Orthorhombic Fe3Co from first principles

The starting structure is that of Fe (Im-3m), with 1/4 of the Fe replaced by Co in one ordered arrangement.

We optimised the atoms and lattice with plane-wave PBEsol in GPAW, keeping the symmetry. For comparison we relaxed it with the machine-learned potential PET-OMat-S.

Computing times, on virtual CPUs of a shared server
Method | k-points | One run
PBEsol (GPAW) | 9×12×4 | 3.2 min on 8 CPUs
PET-OMat-S | n/a | under 1 s on 1 CPU
One run is the wall time to compute the 8-atom cell from scratch, at fixed geometry with those k-points, plus any analysis of its bands, orbitals and charges, which differs between methods.

The density of states is a broadened average over interpolated bands, and can be 20% or more from the value at the Fermi level itself. The spins were started parallel, and another order may lie lower.

data_Fe3Co
_symmetry_space_group_name_H-M 'Pmma'
_symmetry_Int_Tables_number 51
_cell_length_a 3.975
_cell_length_b 2.806
_cell_length_c 7.975
_cell_angle_alpha 90
_cell_angle_beta 90
_cell_angle_gamma 90
loop_
_atom_site_label
_atom_site_fract_x
_atom_site_fract_y
_atom_site_fract_z
Fe1 0.25 0 0.1259
Fe2 0.75 0.5 0.1253
Fe3 0.25 0 0.6247
Co1 0.25 0.5 0.376

Formation energy (eV/atom): PBEsol gives −0.019, PET-OMat-S gives −0.037
Spin moment per atom (μB): PBEsol gives 2.27
Volume per atom (Å³): PBEsol gives 11.12, PET-OMat-S gives 11.50
Bulk modulus (GPa): PET-OMat-S gives 156
Density of states at E_F (states/eV per atom): PBEsol gives 0.64

It has no band gap in PBEsol, and the states at the Fermi level are mainly Fe d. In Quantum ESPRESSO, PBEsol gives a density of states at E_F of 0.56 states/eV per atom.

The measured saturation moment per atom is 2.45 μB (quoted by Ležaić et al., 2006; on samples of about this composition whose sites are disordered; it includes the orbital moment), while PBEsol gives 2.27 μB.

At 0 K, PET-OMat-S finds no imaginary vibration in a supercell of 64 atoms.